Relaxed structures: ZrHfO4

One point defect at a time was put into ZrHfO4: Hf vacancy; Zr vacancy; Hf interstitial. The perfect cell has 24 atoms. Its lattice was held, and the atoms relaxed.

A neutral Hf vacancy in ZrHfO4 (P-4m2), 24-atom cell, spin-polarized, relaxed in PBEsol:
{"group": "I-4m2", "cell": {"a": 7.151, "c": 10.343}, "sites": [["Hf", "2a", 0, 0, 0], ["Hf", "4f", 0, 0.5, 0.5089], ["O", "8i", 0, 0.2254, 0.8848], ["O", "8i", 0, 0.2409, 0.3768], ["O", "8i", 0, 0.2817, 0.1339], ["O", "8i", 0, 0.2845, 0.643], ["Zr", "8h", 0.2487, 0.2513, 0.75]]}

A neutral Zr vacancy in ZrHfO4 (P-4m2), 24-atom cell, spin-polarized, relaxed in PBEsol:
{"group": "I-4m2", "cell": {"a": 7.151, "c": 10.343}, "sites": [["Hf", "8g", 0.2488, 0.2488, 0], ["O", "8i", 0, 0.2149, 0.1082], ["O", "8i", 0, 0.2168, 0.6183], ["O", "8i", 0, 0.2637, 0.3787], ["O", "8i", 0, 0.2775, 0.87], ["Zr", "2d", 0, 0.5, 0.75], ["Zr", "4e", 0, 0, 0.2405]]}

A neutral Hf interstitial in ZrHfO4 (P-4m2), 24-atom cell, relaxed in PBEsol:
{"group": "I-4m2", "cell": {"a": 7.151, "c": 10.343}, "sites": [["Hf", "2a", 0, 0, 0], ["Hf", "2b", 0, 0, 0.5], ["Hf", "2c", 0, 0.5, 0.25], ["Hf", "4f", 0, 0.5, 0.5126], ["O", "8i", 0, 0.2415, 0.629], ["O", "8i", 0, 0.2415, 0.1342], ["O", "8i", 0, 0.2536, 0.8844], ["O", "8i", 0, 0.2588, 0.3837], ["Zr", "8h", 0.2369, 0.2631, 0.75]]}
